Relaxed structures: K2AuAs

Biaxial strain was applied to K2AuAs in the (001) plane. Positive strain is tensile. The atoms and the rest of the lattice relaxed, so that the only stress is the imposed one.

K2AuAs (Cmcm), relaxed in PBE (SIESTA):
{"group": "Cmcm", "cell": {"a": 10.043, "b": 7.654, "c": 6.348}, "sites": [["As", "4c", 0, 0.2367, 0.75], ["Au", "4b", 0, 0.5, 0], ["K", "8g", 0.1748, 0.1507, 0.25]]}

K2AuAs (Cmcm), -2% biaxial strain in the (001) plane, relaxed in PBEsol (VASP):
{"group": "Cmcm", "cell": {"a": 9.716, "b": 7.395, "c": 6.279}, "sites": [["As", "4c", 0, 0.2392, 0.75], ["Au", "4b", 0, 0.5, 0], ["K", "8g", 0.1731, 0.1523, 0.25]]}

K2AuAs (Cmcm), -2% biaxial strain in the (001) plane, relaxed in PBE (SIESTA):
{"group": "Cmcm", "cell": {"a": 9.843, "b": 7.5, "c": 6.473}, "sites": [["As", "4c", 0, 0.2363, 0.75], ["Au", "4b", 0, 0.5, 0], ["K", "8g", 0.1749, 0.1513, 0.25]]}

K2AuAs (Cmcm), -1% biaxial strain in the (001) plane, relaxed in PBEsol (VASP):
{"group": "Cmcm", "cell": {"a": 9.815, "b": 7.471, "c": 6.216}, "sites": [["As", "4c", 0, 0.2395, 0.75], ["Au", "4b", 0, 0.5, 0], ["K", "8g", 0.173, 0.152, 0.25]]}

K2AuAs (Cmcm), -1% biaxial strain in the (001) plane, relaxed in PBE (SIESTA):
{"group": "Cmcm", "cell": {"a": 9.944, "b": 7.577, "c": 6.412}, "sites": [["As", "4c", 0, 0.2365, 0.25], ["Au", "4b", 0, 0.5, 0], ["K", "8g", 0.1748, 0.151, 0.75]]}

K2AuAs (Cmcm), +1% biaxial strain in the (001) plane, relaxed in PBEsol (VASP):
{"group": "Cmcm", "cell": {"a": 10.013, "b": 7.621, "c": 6.108}, "sites": [["As", "4c", 0, 0.2408, 0.25], ["Au", "4b", 0, 0.5, 0], ["K", "8g", 0.1726, 0.1522, 0.75]]}

K2AuAs (Cmcm), +1% biaxial strain in the (001) plane, relaxed in PBE (SIESTA):
{"group": "Cmcm", "cell": {"a": 10.145, "b": 7.73, "c": 6.296}, "sites": [["As", "4c", 0, 0.2372, 0.25], ["Au", "4b", 0, 0.5, 0], ["K", "8g", 0.1746, 0.1506, 0.75]]}

K2AuAs (Cmcm), +2% biaxial strain in the (001) plane, relaxed in PBEsol (VASP):
{"group": "Cmcm", "cell": {"a": 10.112, "b": 7.697, "c": 6.062}, "sites": [["As", "4c", 0, 0.2416, 0.25], ["Au", "4b", 0, 0.5, 0], ["K", "8g", 0.1722, 0.1526, 0.75]]}

K2AuAs (Cmcm), +2% biaxial strain in the (001) plane, relaxed in PBE (SIESTA):
{"group": "Cmcm", "cell": {"a": 10.245, "b": 7.806, "c": 6.248}, "sites": [["As", "4c", 0, 0.2378, 0.25], ["Au", "4b", 0, 0.5, 0], ["K", "8g", 0.1743, 0.151, 0.75]]}

K2AuAs (Cmcm), +2% biaxial strain in the (001) plane, other dimensions held, relaxed in PBEsol (VASP):
{"group": "Cmcm", "cell": {"a": 10.112, "b": 7.697, "c": 6.159}, "sites": [["As", "4c", 0, 0.2441, 0.25], ["Au", "4b", 0, 0.5, 0], ["K", "8g", 0.1722, 0.1532, 0.75]]}

K2AuAs (Cmcm), +2% biaxial strain in the (001) plane, other dimensions held, relaxed in PBE (SIESTA):
{"group": "Cmcm", "cell": {"a": 10.245, "b": 7.806, "c": 6.35}, "sites": [["As", "4c", 0, 0.2402, 0.25], ["Au", "4b", 0, 0.5, 0], ["K", "8g", 0.1746, 0.1512, 0.75]]}
